Relaxed structures: Hf4GaC2Se

In Hf4GaC2Se, every Ga atom was replaced by Al or In. Each began in the structure of Hf4GaC2Se, and the atoms and the lattice relaxed within its symmetry.

Hf4GaC2Se (P-6m2), relaxed in r2SCAN+rVV10 (VASP):
{"group": "P-6m2", "cell": {"a": 3.344, "c": 13.11}, "sites": [["C", "2i", "2/3", "1/3", 0.2605], ["Ga", "1a", 0, 0, 0], ["Hf", "2g", 0, 0, 0.3523], ["Hf", "2h", "1/3", "2/3", 0.1675], ["Se", "1d", "1/3", "2/3", 0.5]]}

Hf4InC2Se (P-6m2), relaxed in PBEsol (our DFT code):
{"group": "P-6m2", "cell": {"a": 3.342, "c": 13.522}, "sites": [["C", "2i", "2/3", "1/3", 0.2684], ["Hf", "2g", 0, 0, 0.3579], ["Hf", "2h", "1/3", "2/3", 0.1807], ["In", "1a", 0, 0, 0], ["Se", "1d", "1/3", "2/3", 0.5]]}

Hf4InC2Se (P-6m2), relaxed in r2SCAN+rVV10 (VASP):
{"group": "P-6m2", "cell": {"a": 3.361, "c": 13.542}, "sites": [["C", "2i", "2/3", "1/3", 0.2689], ["Hf", "2g", 0, 0, 0.3573], ["Hf", "2h", "1/3", "2/3", 0.1806], ["In", "1a", 0, 0, 0], ["Se", "1d", "1/3", "2/3", 0.5]]}
